Monoclinic K4DyNi2Se6 from first principles

The starting structure is that of Na4EuGe2Se6 (C2), with Eu replaced by Dy, Ge replaced by Ni, and Na replaced by K.

VASP relaxed the atoms and the lattice in PBE, with PBE PAW potentials (K_sv, Ni_pv, Se, Dy_3), a 520 eV cutoff, Gaussian smearing of 0.05 eV and 3×3×2 k-points along the computed cell's own vectors. The spins are collinear and spin–orbit coupling is left out, so no moment has an orbital part. An atom's moment is the part within a sphere round it, so the atoms' moments needn't add up to the cell's. In a test, such moments on V to Ni lay typically 0.2 to 0.4 μB from measured ordered moments. In a test, a search of spin orders like the one below ended with antiparallel spins for three in four known antiferromagnets, and with parallel ones for seven in eight ferromagnets.

Computing times, on virtual CPUs of a shared Intel Xeon server
Method | k-points | Work | Runs | Total CPU time
PBE (VASP) | 3×3×2 | 1 cell of 26 atoms, relaxed | 20 | 14 h
A total includes any relaxation, mostly from another method's geometry, and further runs for band edges, spin states, other properties or references, whose cells and meshes can differ.

The 4f electrons of Dy are frozen in the core, as in Dy³⁺, so no computed moment includes theirs. By Hund's rules the free ion has 10 μB, from spin and orbit together, and a crystal's field can lower that. The PBE formation energy is against the pure elements, each relaxed by the same method. It includes the fitted corrections of Wang et al. (2021) that the Materials Project uses: −0.472 eV for each Se. In a test on known compounds, such values lay typically 0.05 eV per atom from measured enthalpies, and over 0.18 in one case of ten. It doesn't show whether the crystal is stable against other compounds.

Net spin moment of the 26-atom cell, without the 4f electrons of Dy: PBE gives 0.00 μB
Formation energy: PBE gives −1.119 eV/atom
Volume: PBE gives 29.06 Å³ per atom

In PBE the state given has antiparallel spins that cancel, and a gap at the computed k-points. Its spins started with sizes of 1 μB on Ni. The cell was doubled to hold this order. The crystal was first relaxed from a start with parallel spins, and two other patterns of signs were then tried at that geometry. The lower lay 48 meV per atom of Ni below the first state, so it was relaxed in its turn and is the one given. The first had parallel spins, with a net moment of 9.33 μB for this cell. An order that wasn't tried may lie lower. The relaxation kept the symmetry of the atoms and their starting spins. Any distortions of under 0.02 Å were then averaged out.

The crystal is monoclinic (C2). Its 26-atom cell in fractional coordinates:
a, b, c = 7.351, 8.485, 12.669 Å; α, β, γ = 90°, 90°, 107.03°
K 0.5 0 0.8194
K 0.5 0 0.1706
K 0.5 0 0.5119
K 0.5 0.5 0.6668
K 0 0 0.3194
K 0 0 0.6706
K 0 0 0.0119
K 0 0.5 0.1668
Ni 0.5501 0.6494 0.999
Ni 0.4499 0.3506 0.999
Ni 0.0501 0.6494 0.499
Ni 0.9499 0.3506 0.499
Se 0.7597 0.7161 0.8558
Se 0.6931 0.712 0.1647
Se 0.3069 0.288 0.1647
Se 0.2403 0.2839 0.8558
Se 0.2673 0.7171 0.9786
Se 0.7327 0.2829 0.9786
Se 0.2597 0.7161 0.3558
Se 0.1931 0.712 0.6647
Se 0.8069 0.288 0.6647
Se 0.7403 0.2839 0.3558
Se 0.7673 0.7171 0.4786
Se 0.2327 0.2829 0.4786
Dy 0.5 0.5 0.3351
Dy 0 0.5 0.8351

Spin moments in μB, without the 4f electrons of Dy, in the same order of atoms:
PBE: 0.00 0.00 0.00 0.00 0.00 0.00 0.00 0.00 1.22 1.22 −1.22 −1.22 0.18 0.15 0.15 0.18 0.16 0.16 −0.18 −0.15 −0.15 −0.18 −0.16 −0.16 −0.02 0.02